Relaxed structures: Ni3Si

In Ni3Si, one Si atom in 8 was replaced by Zn, Ga or Sn. All runs used one cell of 32 atoms, in which the atoms and the lattice relaxed.

Zn substituting for Si in Ni3Si (Pm-3m), 1 in 8, spin-polarized, relaxed in PBE (VASP):
{"group": "Pm-3m", "cell": {"a": 7.028}, "sites": [["Ni", "12i", 0, 0.2539, 0.2539], ["Ni", "12j", 0.2512, 0.2512, 0.5], ["Si", "1b", 0.5, 0.5, 0.5], ["Si", "3c", 0, 0.5, 0.5], ["Si", "3d", 0, 0, 0.5], ["Zn", "1a", 0, 0, 0]]}

Ga substituting for Si in Ni3Si (Pm-3m), 1 in 8, relaxed in PBE (VASP):
{"group": "Pm-3m", "cell": {"a": 7.03}, "sites": [["Ga", "1a", 0, 0, 0], ["Ni", "12i", 0, 0.2535, 0.2535], ["Ni", "12j", 0.251, 0.251, 0.5], ["Si", "1b", 0.5, 0.5, 0.5], ["Si", "3c", 0, 0.5, 0.5], ["Si", "3d", 0, 0, 0.5]]}

Sn substituting for Si in Ni3Si (Pm-3m), 1 in 8, relaxed in PBE (VASP):
{"group": "Pm-3m", "cell": {"a": 7.073}, "sites": [["Ni", "12i", 0, 0.2584, 0.2584], ["Ni", "12j", 0.2522, 0.2522, 0.5], ["Si", "1b", 0.5, 0.5, 0.5], ["Si", "3c", 0, 0.5, 0.5], ["Si", "3d", 0, 0, 0.5], ["Sn", "1a", 0, 0, 0]]}
